Relaxed structures: Mg7MnAs4

Hydrostatic pressure was applied to Mg7MnAs4. The atoms and the lattice relaxed at each pressure.

Mg7MnAs4 (P-42m), spin-polarized, unstable to distortion according to a learned potential, relaxed in PBE (VASP):
{"group": "P-42m", "cell": {"a": 6.225, "c": 7.176}, "sites": [["As", "4n", 0.2864, 0.2864, 0.2729], ["Mg", "1d", 0.5, 0.5, 0], ["Mg", "2e", 0, 0.5, 0], ["Mg", "2f", 0, 0.5, 0.5], ["Mg", "2g", 0, 0, 0.1977], ["Mn", "1b", 0.5, 0.5, 0.5]]}

Mg7MnAs4 (P-42m), at 1 GPa, spin-polarized, relaxed in PBE (VASP):
{"group": "P-42m", "cell": {"a": 6.208, "c": 7.036}, "sites": [["As", "4n", 0.2859, 0.2859, 0.2715], ["Mg", "1d", 0.5, 0.5, 0], ["Mg", "2e", 0, 0.5, 0], ["Mg", "2f", 0, 0.5, 0.5], ["Mg", "2g", 0, 0, 0.201], ["Mn", "1b", 0.5, 0.5, 0.5]]}

Mg7MnAs4 (P-42m), at 2 GPa, spin-polarized, relaxed in PBE (VASP):
{"group": "P-42m", "cell": {"a": 6.223, "c": 6.808}, "sites": [["As", "4n", 0.2846, 0.2846, 0.269], ["Mg", "1d", 0.5, 0.5, 0], ["Mg", "2e", 0, 0.5, 0], ["Mg", "2f", 0, 0.5, 0.5], ["Mg", "2g", 0, 0, 0.2097], ["Mn", "1b", 0.5, 0.5, 0.5]]}

Mg7MnAs4 (P-42m), at 3 GPa, spin-polarized, relaxed in PBE (VASP):
{"group": "P-42m", "cell": {"a": 6.208, "c": 6.692}, "sites": [["As", "4n", 0.284, 0.284, 0.2679], ["Mg", "1d", 0.5, 0.5, 0], ["Mg", "2e", 0, 0.5, 0], ["Mg", "2f", 0, 0.5, 0.5], ["Mg", "2g", 0, 0, 0.2143], ["Mn", "1b", 0.5, 0.5, 0.5]]}
